Relaxed structures: Sr2WTiO6

A uniaxial stress strained Sr2WTiO6 along [100]. Positive strain is tensile. Indices refer to the conventional cell of the ordered crystal (C2/m). On the cubic axes of the simpler crystal in which Ti and W aren't told apart, [100] is of the type <211>. The atoms and the rest of the lattice relaxed, so that the only stress is the imposed one.

Sr2WTiO6 (C2/m), relaxed in r2SCAN (VASP):
{"group": "C2/m", "cell": {"a": 9.689, "b": 5.594, "c": 5.594, "beta": 125.26}, "sites": [["O", "4i", 0.2491, 0.5, 0.7457], ["O", "8j", 0.0017, 0.2509, 0.7508], ["Sr", "4i", 0.25, 0, 0.75], ["Ti", "2a", 0, 0, 0], ["W", "2d", 0, 0.5, 0.5]]}

Sr2WTiO6 (C2/m), relaxed in HISS (our DFT code):
{"group": "C2/m", "cell": {"a": 9.601, "b": 5.543, "c": 5.543, "beta": 125.26}, "sites": [["O", "4i", 0.249, 0.5, 0.7481], ["O", "8j", 0.0005, 0.251, 0.7495], ["Sr", "4i", 0.25, 0.5, 0.25], ["Ti", "2a", 0, 0, 0], ["W", "2d", 0, 0.5, 0.5]]}

Sr2WTiO6 (C2/m), relaxed in HSE06 (our DFT code):
{"group": "C2/m", "cell": {"a": 9.636, "b": 5.564, "c": 5.564, "beta": 125.26}, "sites": [["O", "4i", 0.249, 0.5, 0.7474], ["O", "8j", 0.0008, 0.251, 0.7499], ["Sr", "4i", 0.25, 0.5, 0.25], ["Ti", "2a", 0, 0, 0], ["W", "2d", 0, 0.5, 0.5]]}

Sr2WTiO6 (C2/m), -0.8% uniaxial strain along [100], relaxed in PBEsol (our DFT code):
{"group": "C2/m", "cell": {"a": 9.548, "b": 5.569, "c": 5.548, "beta": 124.9}, "sites": [["O", "4i", 0.2494, 0.5, 0.7564], ["O", "8j", 0.0035, 0.2507, 0.2543], ["Sr", "4i", 0.2499, 0, 0.75], ["Ti", "2a", 0, 0, 0], ["W", "2d", 0, 0.5, 0.5]]}

Sr2WTiO6 (C2/m), -0.8% uniaxial strain along [100], relaxed in r2SCAN (VASP):
{"group": "C2/m", "cell": {"a": 9.611, "b": 5.605, "c": 5.585, "beta": 124.92}, "sites": [["O", "4i", 0.2493, 0.5, 0.7512], ["O", "8j", 0.001, 0.2508, 0.2518], ["Sr", "4i", 0.2499, 0, 0.7501], ["Ti", "2a", 0, 0, 0], ["W", "2d", 0, 0.5, 0.5]]}

Sr2WTiO6 (C2/m), -0.8% uniaxial strain along [100], relaxed in HISS (our DFT code):
{"group": "C2/m", "cell": {"a": 9.524, "b": 5.558, "c": 5.537, "beta": 124.97}, "sites": [["O", "4i", 0.249, 0.5, 0.7492], ["O", "8j", 0, 0.2508, 0.2508], ["Sr", "4i", 0.25, 0.5, 0.25], ["Ti", "2a", 0, 0, 0], ["W", "2d", 0, 0.5, 0.5]]}

Sr2WTiO6 (C2/m), -0.8% uniaxial strain along [100], relaxed in HSE06 (our DFT code):
{"group": "C2/m", "cell": {"a": 9.559, "b": 5.576, "c": 5.555, "beta": 124.93}, "sites": [["O", "4i", 0.2492, 0.5, 0.7493], ["O", "8j", 0, 0.2509, 0.251], ["Sr", "4i", 0.25, 0, 0.7501], ["Ti", "2a", 0, 0, 0], ["W", "2d", 0, 0.5, 0.5]]}

Sr2WTiO6 (C2/m), -1.6% uniaxial strain along [100], relaxed in PBEsol (our DFT code):
{"group": "C2/m", "cell": {"a": 9.471, "b": 5.58, "c": 5.54, "beta": 124.54}, "sites": [["O", "4i", 0.2495, 0.5, 0.7582], ["O", "8j", 0.0044, 0.2506, 0.2552], ["Sr", "4i", 0.2496, 0, 0.7499], ["Ti", "2a", 0, 0, 0], ["W", "2d", 0, 0.5, 0.5]]}

Sr2WTiO6 (C2/m), -1.6% uniaxial strain along [100], relaxed in r2SCAN (VASP):
{"group": "C2/m", "cell": {"a": 9.534, "b": 5.617, "c": 5.576, "beta": 124.57}, "sites": [["O", "4i", 0.2495, 0.5, 0.7532], ["O", "8j", 0.0019, 0.2508, 0.2528], ["Sr", "4i", 0.2498, 0, 0.7501], ["Ti", "2a", 0, 0, 0], ["W", "2d", 0, 0.5, 0.5]]}

Sr2WTiO6 (C2/m), -1.6% uniaxial strain along [100], relaxed in HISS (our DFT code):
{"group": "C2/m", "cell": {"a": 9.447, "b": 5.572, "c": 5.528, "beta": 124.61}, "sites": [["O", "4i", 0.2491, 0.5, 0.7495], ["O", "8j", 0, 0.2506, 0.2509], ["Sr", "4i", 0.2499, 0.5, 0.2501], ["Ti", "2a", 0, 0, 0], ["W", "2d", 0, 0.5, 0.5]]}

Sr2WTiO6 (C2/m), -1.6% uniaxial strain along [100], relaxed in HSE06 (our DFT code):
{"group": "C2/m", "cell": {"a": 9.482, "b": 5.589, "c": 5.546, "beta": 124.57}, "sites": [["O", "4i", 0.2494, 0.5, 0.7498], ["O", "8j", 0.0001, 0.2509, 0.2511], ["Sr", "4i", 0.25, 0, 0.7502], ["Ti", "2a", 0, 0, 0], ["W", "2d", 0, 0.5, 0.5]]}

Sr2WTiO6 (C2/m), -2.4% uniaxial strain along [100], relaxed in PBEsol (our DFT code):
{"group": "C2/m", "cell": {"a": 9.394, "b": 5.59, "c": 5.531, "beta": 124.18}, "sites": [["O", "4i", 0.2495, 0.5, 0.7621], ["O", "8j", 0.0064, 0.2505, 0.2572], ["Sr", "4i", 0.2493, 0, 0.7496], ["Ti", "2a", 0, 0, 0], ["W", "2d", 0, 0.5, 0.5]]}

Sr2WTiO6 (C2/m), -2.4% uniaxial strain along [100], other dimensions held, relaxed in PBEsol (our DFT code):
{"group": "C2/m", "cell": {"a": 9.394, "b": 5.557, "c": 5.513, "beta": 124.61}, "sites": [["O", "4i", 0.2497, 0.5, 0.77], ["O", "8j", 0.0103, 0.2502, 0.2608], ["Sr", "4i", 0.2492, 0, 0.7493], ["Ti", "2a", 0, 0, 0], ["W", "2d", 0, 0.5, 0.5]]}

Sr2WTiO6 (C2/m), -2.4% uniaxial strain along [100], other dimensions held, relaxed in r2SCAN (VASP):
{"group": "C2/m", "cell": {"a": 9.456, "b": 5.594, "c": 5.55, "beta": 124.61}, "sites": [["O", "4i", 0.2497, 0.5, 0.7667], ["O", "8j", 0.0086, 0.2503, 0.2591], ["Sr", "4i", 0.2494, 0, 0.7495], ["Ti", "2a", 0, 0, 0], ["W", "2d", 0, 0.5, 0.5]]}
